Computed properties of MgCdSn2Bi4 (I-4)

This crystal was built from MgCdSn2As4 (I-4) by replacing As by Bi.

Method
The geometry is from r2SCAN (our DFT code, 500 eV cutoff) under symmetry constraints. Values from PBEsol (our DFT code), the machine-learned potential SevenNet-l3i5 and the hybrid HISS (our DFT code) follow a separate relaxation.

Computing times, on virtual CPUs of a shared AMD EPYC server
Method | k-points | One run
r2SCAN (our DFT code) | 8×8×8 | 2.3 min on 2 CPUs
PBEsol (our DFT code) | 8×8×8 | 2.2 min on 1 CPU
r2SCAN+rVV10 (VASP) | 8×8×8 | not given
HISS (our DFT code) | 8×8×8 | 1.9 min on 16 CPUs
HSE06 (our DFT code) | 8×8×8 | 86 s on 16 CPUs
SevenNet-l3i5 | n/a | under 1 s on 1 CPU
One run is the wall time to compute the 8-atom cell from scratch, at fixed geometry with those k-points, plus any analysis of its bands, orbitals and charges, which differs between methods.

HISS tends to make a metal's bands too wide and its moments too large, so a GGA is often nearer to measurement. HISS is a doubly range-separated hybrid on PBE, with exact exchange only at middle range. The density of states is a broadened average over interpolated bands, and can be 20% or more from the value at the Fermi level itself.

Structure
The crystal is tetragonal (I-4). Its primitive cell in fractional coordinates:
a, b, c = 8.203, 8.203, 8.203 Å; α, β, γ = 131.42°, 131.42°, 71.15°
Mg 0 0 0
Bi 0.6265 0.1218 0.9973
Bi 0.8782 0.8755 0.5047
Bi 0.1245 0.6292 0.0027
Bi 0.3708 0.3735 0.4953
Cd 0.25 0.75 0.5
Sn 0.5 0.5 0
Sn 0.75 0.25 0.5

Properties
Property | Method and value
Formation energy (eV/atom) | r2SCAN gives −0.004, PBEsol gives 0.072, SevenNet-l3i5 gives 0.051
Volume per atom (Å³) | r2SCAN gives 37.99, PBEsol gives 37.38, SevenNet-l3i5 gives 39.76, HISS gives 37.16
Density of states at E_F (states/eV per atom) | r2SCAN gives 0.03, PBEsol gives 0.07
Highest phonon at Γ (cm⁻¹) | r2SCAN gives 232, PBEsol gives 229, SevenNet-l3i5 gives 216

It has no band gap in r2SCAN, and the states at the Fermi level are mainly Bi p.

Stability
At 0 K, r2SCAN finds no imaginary vibration at the zone centre, though SevenNet-l3i5 finds a vibration that is very soft or unstable.